Pt2GeSi (P4/mmm)

This crystal was derived from Ni2GeSi (P4/mmm; itself made from RuSi by substitution) by replacing Ni by Pt.

We optimised the atoms and lattice with plane-wave PBE in GPAW, keeping the symmetry. For comparison we relaxed it with the machine-learned potential MACE-MPA-0 and AM05 (VASP).

Computing times, on virtual CPUs of a shared server
Method | k-points | One run
PBE (GPAW) | 13×13×5 | 84 s on 2 CPUs
AM05 (VASP) | 13×13×5 | not given
LAK (VASP) | 13×13×5 | not given
MACE-MPA-0 | n/a | under 1 s on 1 CPU
One run is the wall time to compute the 4-atom cell from scratch, at fixed geometry with those k-points, plus any analysis of its bands, orbitals and charges, which differs between methods.

A machine-learned potential finds that this structure, once disturbed, distorts and gains at least 135 meV per atom. The density of states is a broadened average over interpolated bands, and can be 20% or more from the value at the Fermi level itself. The Fermi velocity is from interpolated bands, which at times puts it 10 to 20% too low.

data_Pt2GeSi
_symmetry_space_group_name_H-M 'P4/mmm'
_symmetry_Int_Tables_number 123
_cell_length_a 2.989
_cell_length_b 2.989
_cell_length_c 7.118
_cell_angle_alpha 90
_cell_angle_beta 90
_cell_angle_gamma 90
loop_
_atom_site_label
_atom_site_fract_x
_atom_site_fract_y
_atom_site_fract_z
Si1 0.5 0.5 0
Pt1 0 0 0.2028
Ge1 0.5 0.5 0.5

Property | Method and value
Formation energy (eV/atom) | PBE gives −0.228, MACE-MPA-0 gives −0.250, AM05 gives −0.320
Volume per atom (Å³) | PBE gives 15.90, MACE-MPA-0 gives 15.75, AM05 gives 15.16
Density of states at E_F (states/eV per atom) | PBE gives 0.50, AM05 gives 0.48
Mean Fermi velocity (10⁵ m/s) | PBE gives 6.3, AM05 gives 6.4

It has no band gap in PBE.

At 0 K, MACE-MPA-0 finds it unstable against strain.